Crystal record: BaPdSn2 (C2/c)

This crystal was modelled from BaPdSn2 (Cmcm; itself a constructed crystal) by relaxing it anew from a structure of space group C2/c.

r2SCAN: meta-GGA DFT (VASP), gave the structure
PBEsol: plane-wave DFT (GPAW), relaxed for itself
PET-MAD-S 1.6: machine-learned potential, relaxed for itself

Computing times, on virtual CPUs of a shared Intel Xeon server
Method | k-points | One run
r2SCAN (VASP) | 7×7×7 | not given
r2SCAN (GPAW) | 7×7×7 | 15 min on 8 CPUs
PBEsol (GPAW) | 7×7×7 | 3.6 min on 8 CPUs
PET-MAD-S 1.6 | n/a | under 1 s on 1 CPU
One run is the wall time to compute the 8-atom cell from scratch, at fixed geometry with those k-points, plus any analysis of its bands, orbitals and charges, which differs between methods.

The density of states is a broadened average over interpolated bands, and can be 20% or more from the value at the Fermi level itself.

data_BaPdSn2
_symmetry_space_group_name_H-M 'C2/c'
_symmetry_Int_Tables_number 15
_cell_length_a 6.675
_cell_length_b 12.059
_cell_length_c 6.243
_cell_angle_alpha 90
_cell_angle_beta 116.52
_cell_angle_gamma 90
loop_
_atom_site_label
_atom_site_fract_x
_atom_site_fract_y
_atom_site_fract_z
Pd1 0 0.2179 0.25
Sn1 0.1038 0.6128 0.0726
Ba1 0 0.1206 0.75

At 0 K, PET-MAD-S 1.6 finds almost no stiffness against one strain. In r2SCAN another structure, of space group Cmcm, lies 78 meV/atom lower.

Property | r2SCAN | PBEsol | PET-MAD-S 1.6
Formation energy (eV/atom) | −0.674 | −0.661 | −0.698
Volume per atom (Å³) | 28.10 | 27.12 | 27.98
Density of states at E_F (states/eV per atom) | 0.55 | 0.57 | n/a

It has no band gap in r2SCAN, and the states at the Fermi level are mainly Sn p and Pd d.